Relaxed structures: Au2AgAl

In Au2AgAl, every Al atom was replaced by Si, Zn or Ga. Each began in the structure of Au2AgAl, and the atoms and the lattice relaxed within its symmetry.

Au2AgAl (R-3m), relaxed in LDA (VASP):
{"group": "R-3m", "cell": {"a": 2.972, "c": 25.479}, "sites": [["Ag", "3a", 0, 0, 0], ["Al", "3b", 0, 0, 0.5], ["Au", "6c", 0, 0, 0.2438]]}

Au2AgAl (R-3m), relaxed in BEEF-vdW (VASP):
{"group": "R-3m", "cell": {"a": 3.096, "c": 26.224}, "sites": [["Ag", "3a", 0, 0, 0], ["Al", "3b", 0, 0, 0.5], ["Au", "6c", 0, 0, 0.2417]]}

Au2AgAl (R-3m), relaxed in r2SCAN+D3(BJ) (our DFT code):
{"group": "R-3m", "cell": {"a": 3.007, "c": 25.69}, "sites": [["Ag", "3a", 0, 0, 0], ["Al", "3b", 0, 0, 0.5], ["Au", "6c", 0, 0, 0.2429]]}

Au2AgAl (R-3m), relaxed in HSE06 (our DFT code):
{"group": "R-3m", "cell": {"a": 3.0, "c": 26.396}, "sites": [["Ag", "3a", 0, 0, 0], ["Al", "3b", 0, 0, 0.5], ["Au", "6c", 0, 0, 0.2427]]}

Au2AgSi (R-3m), relaxed in LDA (VASP):
{"group": "R-3m", "cell": {"a": 2.962, "c": 25.42}, "sites": [["Ag", "3a", 0, 0, 0], ["Au", "6c", 0, 0, 0.2436], ["Si", "3b", 0, 0, 0.5]]}

Au2AgSi (R-3m), relaxed in BEEF-vdW (VASP):
{"group": "R-3m", "cell": {"a": 3.078, "c": 26.234}, "sites": [["Ag", "3a", 0, 0, 0], ["Au", "6c", 0, 0, 0.242], ["Si", "3b", 0, 0, 0.5]]}

Au2AgSi (R-3m), relaxed in HSE06 (our DFT code):
{"group": "R-3m", "cell": {"a": 2.985, "c": 26.337}, "sites": [["Ag", "3a", 0, 0, 0], ["Au", "6c", 0, 0, 0.2428], ["Si", "3b", 0, 0, 0.5]]}

Au2AgZn (R-3m), relaxed in PBEsol (our DFT code):
{"group": "R-3m", "cell": {"a": 2.894, "c": 26.819}, "sites": [["Ag", "3a", 0, 0, 0], ["Au", "6c", 0, 0, 0.2452], ["Zn", "3b", 0, 0, 0.5]]}

Au2AgZn (R-3m), relaxed in LDA (VASP):
{"group": "R-3m", "cell": {"a": 2.87, "c": 26.551}, "sites": [["Ag", "3a", 0, 0, 0], ["Au", "6c", 0, 0, 0.2453], ["Zn", "3b", 0, 0, 0.5]]}

Au2AgZn (R-3m), relaxed in BEEF-vdW (VASP):
{"group": "R-3m", "cell": {"a": 3.004, "c": 27.447}, "sites": [["Ag", "3a", 0, 0, 0], ["Au", "6c", 0, 0, 0.245], ["Zn", "3b", 0, 0, 0.5]]}

Au2AgZn (R-3m), relaxed in r2SCAN+D3(BJ) (our DFT code):
{"group": "R-3m", "cell": {"a": 2.91, "c": 26.74}, "sites": [["Ag", "3a", 0, 0, 0], ["Au", "6c", 0, 0, 0.2448], ["Zn", "3b", 0, 0, 0.5]]}

Au2AgZn (R-3m), relaxed in HSE06 (our DFT code):
{"group": "R-3m", "cell": {"a": 2.96, "c": 26.824}, "sites": [["Ag", "3a", 0, 0, 0], ["Au", "6c", 0, 0, 0.2449], ["Zn", "3b", 0, 0, 0.5]]}

Au2AgGa (R-3m), relaxed in LDA (VASP):
{"group": "R-3m", "cell": {"a": 2.929, "c": 26.292}, "sites": [["Ag", "3a", 0, 0, 0], ["Au", "6c", 0, 0, 0.2464], ["Ga", "3b", 0, 0, 0.5]]}

Au2AgGa (R-3m), relaxed in BEEF-vdW (VASP):
{"group": "R-3m", "cell": {"a": 3.057, "c": 27.365}, "sites": [["Ag", "3a", 0, 0, 0], ["Au", "6c", 0, 0, 0.2464], ["Ga", "3b", 0, 0, 0.5]]}

Au2AgGa (R-3m), relaxed in HSE06 (our DFT code):
{"group": "R-3m", "cell": {"a": 2.992, "c": 26.887}, "sites": [["Ag", "3a", 0, 0, 0], ["Au", "6c", 0, 0, 0.2456], ["Ga", "3b", 0, 0, 0.5]]}

Au2AgZn (R-3m), held on the lattice of Au2AgAl, relaxed in PBEsol (our DFT code):
{"group": "R-3m", "cell": {"a": 2.993, "c": 25.752}, "sites": [["Ag", "3a", 0, 0, 0], ["Au", "6c", 0, 0, 0.245], ["Zn", "3b", 0, 0, 0.5]]}

Au2AgZn (R-3m), held on the lattice of Au2AgAl, relaxed in LDA (VASP):
{"group": "R-3m", "cell": {"a": 2.971, "c": 25.487}, "sites": [["Ag", "3a", 0, 0, 0], ["Au", "6c", 0, 0, 0.2452], ["Zn", "3b", 0, 0, 0.5]]}

Au2AgZn (R-3m), held on the lattice of Au2AgAl, relaxed in BEEF-vdW (VASP):
{"group": "R-3m", "cell": {"a": 3.096, "c": 26.221}, "sites": [["Ag", "3a", 0, 0, 0], ["Au", "6c", 0, 0, 0.2447], ["Zn", "3b", 0, 0, 0.5]]}

Au2AgZn (R-3m), held on the lattice of Au2AgAl, relaxed in HSE06 (our DFT code):
{"group": "R-3m", "cell": {"a": 3.0, "c": 26.402}, "sites": [["Ag", "3a", 0, 0, 0], ["Au", "6c", 0, 0, 0.2448], ["Zn", "3b", 0, 0, 0.5]]}
